Relaxed structures: Ru2Co2NiSi10

Films of Ru2Co2NiSi10 were cut with (100) or (110) faces. Each has the bulk's composition, and bare surfaces. Indices refer to the conventional cell of the ordered crystal (C2/m). The in-plane lattice was held at the bulk's, and all atoms relaxed.

Ru2Co2NiSi10 (C2/m), relaxed in PBEsol:
{"group": "C2/m", "cell": {"a": 12.183, "b": 5.265, "c": 8.398, "beta": 131.95}, "sites": [["Co", "4i", 0.1143, 0, 0.8087], ["Ni", "2b", 0, 0.5, 0], ["Ru", "4i", 0.2132, 0.5, 0.586], ["Si", "4h", 0, 0.2462, 0.5], ["Si", "8j", 0.0675, 0.2419, 0.2664], ["Si", "8j", 0.201, 0.25, 0.1023]]}

The (100) surface of Ru2Co2NiSi10 (C2/m), 9.1 Å film, relaxed in r2SCAN:
30
Lattice="5.2797 0 0 0 8.405 0 0 0 21.4019" pbc="T T F"
Ru 0 0.996 6.805
Si 1.245 5.083 6.758
Si 4.035 5.083 6.758
Co 2.64 6.842 7.387
Si 1.358 2.701 7.657
Si 3.922 2.701 7.657
Si 1.358 0.166 8.49
Si 3.921 0.166 8.49
Ni 0 4.335 8.637
Si 1.372 6.079 9.017
Si 3.908 6.079 9.017
Co 2.64 1.876 9.402
Si 1.322 3.532 10.319
Si 3.957 3.532 10.319
Ru 0 7.485 10.389
Ru 2.64 5.518 11.013
Si 1.318 1.066 11.083
Si 3.962 1.066 11.083
Co 0 2.722 12
Si 1.268 6.924 12.384
Si 4.012 6.924 12.384
Ni 2.64 0.263 12.764
Si 1.281 4.432 12.911
Si 3.998 4.432 12.911
Si 1.282 1.897 13.745
Si 3.998 1.897 13.745
Co 0 6.161 14.015
Ru 2.64 3.603 14.596
Si 1.395 7.92 14.644
Si 3.884 7.92 14.644

The (100) surface of Ru2Co2NiSi10 (C2/m), 9.1 Å film, relaxed in PBEsol:
30
Lattice="5.2649 0 0 0 8.3982 0 0 0 21.4019" pbc="T T F"
Si 1.259 5.071 6.743
Si 4.006 5.071 6.743
Ru 0 0.938 6.818
Co 2.632 6.834 7.4
Si 1.362 2.657 7.635
Si 3.903 2.657 7.635
Si 1.357 0.147 8.512
Si 3.907 0.147 8.512
Ni 0 4.29 8.595
Si 1.353 6.042 9.024
Si 3.912 6.042 9.024
Co 2.632 1.864 9.415
Si 1.32 3.535 10.305
Si 3.945 3.535 10.305
Ru 0 7.473 10.393
Ru 2.632 5.52 11.009
Si 1.313 1.06 11.097
Si 3.952 1.06 11.097
Co 0 2.73 11.987
Si 1.279 6.951 12.378
Si 3.986 6.951 12.378
Ni 2.632 0.305 12.807
Si 1.275 4.448 12.89
Si 3.99 4.448 12.89
Si 1.27 1.937 13.767
Si 3.994 1.937 13.767
Co 0 6.159 14.002
Ru 2.632 3.657 14.584
Si 1.373 7.921 14.659
Si 3.892 7.921 14.659

The (110) surface of Ru2Co2NiSi10 (C2/m), 9.1 Å film, relaxed in r2SCAN:
30
Lattice="6.6478 0.0057 0 -1.4829 6.6252 0 0 0 21.6535" pbc="T T F"
Si 0.577 5.647 6.526
Co 2.862 4.86 6.717
Si 5.197 4.256 6.956
Si 1.08 1.183 7.456
Si 3.084 2.762 7.526
Ru 5.357 2.013 7.987
Si 3.998 6.206 8.035
Ni -0.457 5.646 8.636
Si 1.81 4.939 8.677
Si -0.614 3.62 9.528
Ru 1.607 2.639 9.602
Si 2.191 0.35 9.942
Si 3.985 2.169 9.898
Co 2.96 6.497 10.077
Si 5.044 5.733 10.642
Si 2.814 4.295 11.011
Co 4.898 3.53 11.577
Si 0.502 3.047 11.711
Si 5.355 1.233 11.755
Ru 1.086 0.757 12.051
Si 1.824 6.402 12.126
Ni 1.667 4.376 13.018
Si -0.6 5.083 12.976
Si 3.86 3.822 13.618
Ru 3.983 1.389 13.667
Si 6.257 0.64 14.127
Si 1.613 2.213 14.198
Si 2.661 5.771 14.698
Co 4.995 5.167 14.937
Si 0.633 4.375 15.127

The (110) surface of Ru2Co2NiSi10 (C2/m), 9.1 Å film, relaxed in PBEsol:
30
Lattice="6.6363 0.0018 0 -1.4842 6.6305 0 0 0 21.6535" pbc="T T F"
Si 0.592 5.638 6.534
Co 2.842 4.828 6.729
Si 5.174 4.226 6.965
Si 1.059 1.178 7.492
Si 3.077 2.733 7.533
Ru 5.354 1.995 8.008
Si 3.973 6.205 8.016
Ni -0.47 5.638 8.63
Si 1.798 4.917 8.686
Si -0.616 3.617 9.535
Ru 1.591 2.628 9.613
Si 2.182 0.34 9.929
Si 3.966 2.165 9.91
Co 2.954 6.498 10.067
Si 5.032 5.732 10.643
Si 2.806 4.298 11.01
Co 4.884 3.532 11.586
Si 5.356 1.235 11.743
Si 0.504 3.057 11.724
Ru 1.095 0.77 12.041
Si 1.818 6.41 12.118
Ni 1.672 4.39 13.024
Si -0.595 5.11 12.968
Ru 3.969 1.405 13.646
Si 3.865 3.825 13.637
Si 6.246 0.666 14.121
Si 1.628 2.219 14.162
Si 2.664 5.803 14.689
Co 4.996 5.201 14.925
Si 0.61 4.39 15.12
